Relaxed structures: In6GaNAs6

One point defect at a time was put into In6GaNAs6: As vacancy (site 4 of 6); As vacancy (site 5 of 6); As-on-In antisite (site 3 of 6). The perfect cell has 42 atoms. Its lattice was held, and the atoms relaxed.

In6GaNAs6 (P1), relaxed in PBEsol:
42
Lattice="-6.237 3.6009 0.0002 -6.237 -3.601 0.0001 2.0785 1.2006 23.8069" pbc="T T T"
N -8.317 0 0.183
N -4.159 0 0.183
N -0.001 0 0.183
Ga -8.315 0.001 2.114
Ga -4.157 0.001 2.114
Ga 0.001 0.001 2.114
As -4.157 -2.4 2.902
As -6.236 1.201 2.902
As -2.078 1.201 2.902
In -4.158 -2.4 5.523
In -6.237 1.201 5.523
In -2.079 1.201 5.523
As -6.237 -1.2 6.507
As -2.079 -1.2 6.507
As -4.158 2.401 6.507
In -6.238 -1.201 9.119
In -2.08 -1.201 9.119
In -4.159 2.4 9.119
As -8.317 -0.001 10.098
As -4.159 -0.001 10.098
As -0.001 -0.001 10.098
In -8.315 0 12.715
In -4.157 0 12.715
In 0.001 0 12.715
As -4.157 -2.4 13.69
As -6.236 1.201 13.69
As -2.078 1.201 13.69
In -4.159 -2.401 16.31
In -6.238 1.2 16.31
In -2.08 1.2 16.31
As -6.238 -1.201 17.28
As -2.08 -1.201 17.28
As -4.159 2.4 17.28
In -6.238 -1.2 19.903
In -2.08 -1.2 19.902
In -4.159 2.401 19.903
As -8.317 0 20.861
As -4.159 0 20.861
As -0.001 0 20.86
In -8.317 0.001 23.494
In -4.158 0.001 23.494
In 0 0.001 23.494

A neutral As vacancy (site 4 of 6) in In6GaNAs6 (P1), 42-atom cell, relaxed in PBEsol:
41
Lattice="-6.237 3.6009 0.0002 -6.237 -3.601 0.0001 2.0785 1.2006 23.8069" pbc="T T T"
N -8.309 0.004 0.23
N -4.142 -0.008 0.219
N 0.001 0.018 0.219
Ga -8.309 0.004 2.175
Ga -4.142 0.007 2.162
Ga 0.014 0.011 2.162
As -4.153 -2.393 2.993
As -6.208 1.217 2.965
As -2.07 1.201 2.993
In -10.334 1.177 5.648
In -6.17 1.24 5.612
In -2.069 1.266 5.648
As -6.2 -1.159 6.598
As -8.261 2.413 6.598
As -4.104 2.432 6.768
In -6.428 -0.84 9.233
In -8.1 2.056 9.234
In -3.792 2.612 9.473
As -4.003 -0.04 10.025
As 0.042 0.155 10.024
In -8.475 -0.092 12.338
In -4.225 -0.067 12.627
In -0.091 -0.025 12.626
As -6.395 1.109 13.464
As -10.443 1.124 13.589
As -2.169 1.198 13.588
In -6.321 1.152 16.133
In -10.406 1.156 16.23
In -2.124 1.214 16.229
As -6.259 -1.22 17.2
As -2.108 -1.208 17.199
As -4.245 2.351 17.194
In -4.191 2.382 19.846
In -6.251 -1.204 19.853
In -8.327 2.392 19.853
As -8.342 -0.015 20.83
As -4.171 -0.011 20.845
As -0.016 -0.005 20.845
In -8.306 0.007 23.507
In -4.151 -0.007 23.513
In -0.003 0.01 23.513

A neutral As vacancy (site 5 of 6) in In6GaNAs6 (P1), 42-atom cell, relaxed in PBEsol (doubtful: the cells may differ in a second way, such as a distortion that only some of them made, so their differences needn't come from the stated change):
41
Lattice="-6.237 3.6009 0.0002 -6.237 -3.601 0.0001 2.0785 1.2006 23.8069" pbc="T T T"
N -8.469 0.075 0.305
N -3.024 0.654 0.307
N -6.249 3.431 0.305
Ga -3.625 0.308 2.123
Ga -8.122 0.122 2.237
Ga -6.034 3.708 2.237
As -3.937 -2.143 2.846
As -5.903 1.263 2.847
As -7.919 -2.171 3.296
In -4.131 -1.937 5.515
In -5.822 0.992 5.515
In -7.675 -2.03 6.019
As -7.978 2.46 6.404
As -3.938 2.663 6.404
In -6.42 -1.306 8.785
In -8.352 2.321 9.005
In -4.245 2.409 9.005
As -4.309 -0.087 9.809
As -8.376 -0.068 10.027
As -0.089 -0.017 10.026
In -4.311 -0.088 12.497
In -8.402 -0.071 12.663
In -0.104 -0.038 12.663
As -4.254 -2.446 13.629
As -6.325 1.14 13.629
As -2.248 1.103 13.591
In -2.267 1.092 16.242
In -10.525 1.116 16.285
In -6.375 1.13 16.284
As -6.411 -1.3 17.211
As -2.229 -1.28 17.309
As -4.302 2.311 17.309
In -6.398 -1.293 19.85
In -2.31 -1.331 19.974
In -4.387 2.267 19.974
As -8.494 -0.141 20.901
As -0.212 -0.083 20.901
As -4.389 -0.133 21.031
In -5.306 -0.662 23.536
In -8.357 0.202 23.547
In -6.083 3.466 23.547

A neutral As-on-In antisite (site 3 of 6) in In6GaNAs6 (P1), 42-atom cell, spin-polarized, relaxed in PBEsol:
42
Lattice="-6.237 3.6009 0.0002 -6.237 -3.601 0.0001 2.0785 1.2006 23.8069" pbc="T T T"
N -8.317 0 0.19
N -4.158 -0.001 0.19
N 0.003 0.001 0.192
Ga -8.315 0.001 2.123
Ga -4.157 0 2.123
Ga 0.004 0.002 2.125
As -4.155 -2.399 2.905
As -6.236 1.201 2.903
As -2.078 1.201 2.902
In -4.159 -2.401 5.524
In -6.239 1.199 5.524
In -2.081 1.199 5.524
As -6.239 -1.202 6.492
As -2.081 -1.201 6.493
As -4.16 2.4 6.492
In -6.236 -1.201 9.102
In -2.084 -1.203 9.102
In -4.159 2.402 9.102
As -8.315 -0.002 10.072
As -4.16 0.003 10.072
As -0.005 -0.002 10.067
In -8.33 0.002 12.683
In -4.164 -0.012 12.682
In 0.003 0.003 12.677
As -4.165 -2.404 13.671
As -6.243 1.2 13.661
As -2.083 1.197 13.661
As -4.151 -2.396 16.328
In -6.237 1.204 16.273
In -2.076 1.199 16.273
As -6.177 -1.231 17.292
As -2.131 -1.23 17.304
As -4.155 2.468 17.292
In -6.219 -1.209 19.94
In -4.157 2.421 19.941
In -2.094 -1.209 19.951
As -8.302 -0.009 20.882
As -4.159 0.017 20.882
As -0.01 -0.005 20.884
In -8.316 0.001 23.533
In -4.157 0 23.533
In 0.001 0.001 23.533
